Monoclinic Ag2ZnO2 from first principles

This crystal was built from Na2ZnO2 (P21/c) by replacing Na by Ag.

Structure relaxed by PBE in the program Quantum ESPRESSO. Also run on that structure: mBJ (VASP). Relaxed separately: the machine-learned potential MACE-MPA-0.

Computing times, on virtual CPUs of a shared server
Method | k-points | One run
PBE (Quantum ESPRESSO) | 3×3×4 | 4.8 min on 16 CPUs
mBJ (VASP) | 3×3×4 | not given
MACE-MPA-0 | n/a | under 1 s on 1 CPU
One run is the wall time to compute the 20-atom cell from scratch, at fixed geometry with those k-points, plus any analysis of its bands, orbitals and charges, which differs between methods.

An atom moved by 1.4 Å as the cell relaxed, so its bonds may not be those that it was built with.

Monoclinic, P21/c (No. 14), with a = 8.379 Å, b = 5.773 Å, c = 6.206 Å, β = 90.6°
O 4e (0.167, 0.989, 0.303), 4e (0.581, 0.101, 0.325)
Ag 4e (0.073, 0.776, 0.035), 4e (0.232, 0.347, 0.247)
Zn 4e (0.606, 0.381, 0.152)

Zn has 4 O at 1.95 to 2.04 Å.

At 0 K, MACE-MPA-0 finds no imaginary vibration in a supercell of 80 atoms.

Band gap (eV): PBE gives 0.00, mBJ gives 0.55
Formation energy (eV/atom): PBE gives −0.500, MACE-MPA-0 gives −0.628
Volume per atom (Å³): PBE gives 15.01, MACE-MPA-0 gives 15.05
Bulk modulus (GPa): MACE-MPA-0 gives 74
Harmonic-mean electron mass (m_e): mBJ gives 0.327
Harmonic-mean hole mass (m_e): mBJ gives 0.88

It has no band gap in PBE.